Relaxed structures: AlN

In AlN, every Al atom was replaced by B or In. Each began in the structure of AlN, and the atoms and the lattice relaxed within its symmetry.

AlN (Fm-3m), relaxed in optPBE-vdW (VASP):
{"group": "Fm-3m", "cell": {"a": 4.074}, "sites": [["Al", "4a", 0, 0, 0], ["N", "4b", 0, 0, 0.5]]}

AlN (Fm-3m), relaxed in r2SCAN+D3(BJ) (GPAW):
{"group": "Fm-3m", "cell": {"a": 4.03}, "sites": [["Al", "4a", 0, 0, 0], ["N", "4b", 0, 0, 0.5]]}

AlN (Fm-3m), relaxed in B1WC (VASP):
{"group": "Fm-3m", "cell": {"a": 4.022}, "sites": [["Al", "4a", 0, 0, 0], ["N", "4b", 0, 0, 0.5]]}

BN (Fm-3m), unstable to distortion according to a learned potential, relaxed in HSE06 (our DFT code):
{"group": "Fm-3m", "cell": {"a": 3.468}, "sites": [["B", "4a", 0, 0, 0], ["N", "4b", 0, 0, 0.5]]}

BN (Fm-3m), unstable to distortion according to a learned potential, relaxed in optPBE-vdW (VASP):
{"group": "Fm-3m", "cell": {"a": 3.52}, "sites": [["B", "4a", 0, 0, 0], ["N", "4b", 0, 0, 0.5]]}

BN (Fm-3m), unstable to distortion according to a learned potential, relaxed in B1WC (VASP):
{"group": "Fm-3m", "cell": {"a": 3.468}, "sites": [["B", "4a", 0, 0, 0], ["N", "4b", 0, 0, 0.5]]}

InN (Fm-3m), relaxed in optPBE-vdW (VASP):
{"group": "Fm-3m", "cell": {"a": 4.723}, "sites": [["In", "4a", 0, 0, 0], ["N", "4b", 0, 0, 0.5]]}
